RhAg2Zn5 (I4/mmm)

The starting structure is a calculated one from the Alexandria database (agm003479553).

Method
We optimised the atoms and lattice with plane-wave r2SCAN in our DFT code, keeping the symmetry. For comparison we relaxed it with PBEsol (our DFT code) and the machine-learned potential PET-MAD-S 1.6.

Computing times, on virtual CPUs of a shared AMD EPYC server
Method | k-points | One run
r2SCAN (our DFT code) | 9×9×9 | 68 s on 1 CPU
r2SCAN (GPAW) | 9×9×9 | not given
PBEsol (our DFT code) | 9×9×9 | 48 s on 1 CPU
r2SCAN (our DFT code, second run) | 9×9×9 | 41 s on 1 CPU
HSE06 (our DFT code) | 9×9×9 | 41 s on 16 CPUs
PET-MAD-S 1.6 | n/a | under 1 s on 1 CPU
One run is the wall time to compute the 8-atom cell from scratch, at fixed geometry with those k-points, plus any analysis of its bands, orbitals and charges, which differs between methods.

The density of states is a broadened average over interpolated bands, and can be 20% or more from the value at the Fermi level itself.

Properties
Formation energy (eV/atom): r2SCAN gives −0.189, PBEsol gives −0.191, PET-MAD-S 1.6 gives −0.194
Volume per atom (Å³): r2SCAN gives 14.51, PBEsol gives 14.24, PET-MAD-S 1.6 gives 14.53
Bulk modulus (GPa): PBEsol gives 131, PET-MAD-S 1.6 gives 104
Density of states at E_F (states/eV per atom): r2SCAN gives 0.28, PBEsol gives 0.29
Shear modulus (GPa): PBEsol gives 47, PET-MAD-S 1.6 gives 33
Debye temperature from elasticity (K): PBEsol gives 309, PET-MAD-S 1.6 gives 261
Highest phonon at Γ (cm⁻¹): PBEsol gives 206, PET-MAD-S 1.6 gives 195

It has no band gap in r2SCAN. It has none in HSE06 either.

Stability
At 0 K, PBEsol finds no imaginary vibration at the zone centre.

Structure
The crystal is tetragonal (I4/mmm). Its primitive cell in POSCAR format:
RhAg2Zn5
1.0
0 -3.9329 0
-3.9329 0 0
1.9665 -1.9665 -7.5025
Zn Rh Ag
5 1 2
Direct
0.5 0.5 0
0.6178 0.8822 0.7645
0.3822 0.1178 0.2355
0.1178 0.3822 0.7645
0.8822 0.6178 0.2355
0 0 0
0.2435 0.7565 0.5129
0.7565 0.2435 0.4871